Relaxed structures: B2S2Te

In B2S2Te, one B atom in 12 was replaced by Ge or Sn. All runs used one cell of 30 atoms, in which the atoms and the lattice relaxed.

B2S2Te (I41md), relaxed in MS2 (VASP):
{"group": "I4_1md", "cell": {"a": 6.196, "c": 8.664}, "sites": [["B", "8b", 0, 0.2128, 0.9124], ["S", "8b", 0, 0.2706, 0.131], ["Te", "4a", 0, 0, 0.5048]]}

Ge substituting for B in B2S2Te (I41md), 1 in 12, spin-polarized, relaxed in PBE (VASP):
30
Lattice="0 6.2784 0 6.3979 0 0.1691 -3.5521 -3.1392 -13.6446" pbc="T T T"
Te 2.774 0 -13.475
S -2.225 3.139 -12.54
S 1.258 3.139 -12.501
B 2.708 -1.829 -12.129
B 2.708 1.829 -12.129
Te -0.122 0 -11.555
S 2.598 -1.573 -10.223
S 2.598 1.573 -10.223
B 1.492 0 -9.951
Ge -2.023 0 -9.825
Te -0.283 3.139 -8.763
S 1.288 0 -7.959
B -0.09 -1.321 -7.399
S -1.515 0 -7.36
B -0.09 1.321 -7.399
Te 3.246 3.139 -6.502
S 0.06 1.711 -5.496
S 0.06 4.568 -5.496
B -1.326 3.139 -5.268
B 1.381 3.139 -5.183
Te 3.141 0 -4.312
S 1.707 3.139 -3.255
S 4.601 3.139 -3.202
B 3.141 1.811 -2.959
B 3.141 4.468 -2.959
Te -0.046 0 -2.216
S 3.116 1.434 -1.052
S 3.116 4.845 -1.052
B 1.755 0 -0.804
B 4.47 0 -0.759

Sn substituting for B in B2S2Te (I41md), 1 in 12, spin-polarized, relaxed in PBE (VASP):
30
Lattice="0 6.2842 0 6.4511 0 0.2307 -3.7058 -3.1421 -13.8947" pbc="T T T"
S -2.424 3.142 -12.817
S 1.107 3.142 -12.76
B 2.556 -1.832 -12.365
B 2.556 1.832 -12.365
Te -0.248 0 -11.826
S 2.394 -1.597 -10.462
S 2.394 1.597 -10.462
B 1.346 0 -10.198
Sn -2.146 0 -9.89
Te -0.338 3.142 -8.808
S 1.222 0 -8.137
B -0.105 -1.322 -7.448
B -0.105 1.322 -7.448
S -1.518 0 -7.303
Te 3.299 3.142 -6.507
S 0.093 1.717 -5.544
S 0.093 4.567 -5.544
B -1.316 3.142 -5.322
B 1.409 3.142 -5.21
Te 3.14 0 -4.307
S 1.72 3.142 -3.276
S 4.624 3.142 -3.201
B 3.153 1.815 -2.964
B 3.153 4.469 -2.964
Te -0.06 0 -2.255
S 3.117 1.433 -1.06
S 3.117 4.851 -1.06
B 1.743 0 -0.826
B 4.478 0 -0.764
Te 6.366 3.142 0.187

Sn substituting for B in B2S2Te (I41md), 1 in 12, spin-polarized, relaxed in MS2 (VASP):
30
Lattice="0 6.2272 0 6.374 0 0.1966 -3.5944 -3.1136 -13.7224" pbc="T T T"
S -2.309 3.114 -12.636
S 1.183 3.114 -12.609
B 2.608 -1.811 -12.224
B 2.608 1.811 -12.224
Te -0.158 0 -11.729
S 2.45 -1.571 -10.329
S 2.45 1.571 -10.329
B 1.388 0 -10.072
Sn -2.021 0 -9.807
Te -0.328 3.114 -8.74
S 1.221 0 -8.04
B -0.098 -1.314 -7.378
B -0.098 1.314 -7.378
S -1.504 0 -7.238
Te 3.253 3.114 -6.472
S 0.091 1.704 -5.491
S 0.091 4.523 -5.491
B -1.301 3.114 -5.266
B 1.397 3.114 -5.164
Te 3.12 0 -4.281
S 1.705 3.114 -3.249
S 4.573 3.114 -3.191
B 3.121 1.796 -2.945
B 3.121 4.431 -2.945
Te -0.043 0 -2.227
S 3.099 1.417 -1.056
S 3.099 4.81 -1.056
B 1.741 0 -0.806
B 4.444 0 -0.77
Te 6.329 3.114 0.16
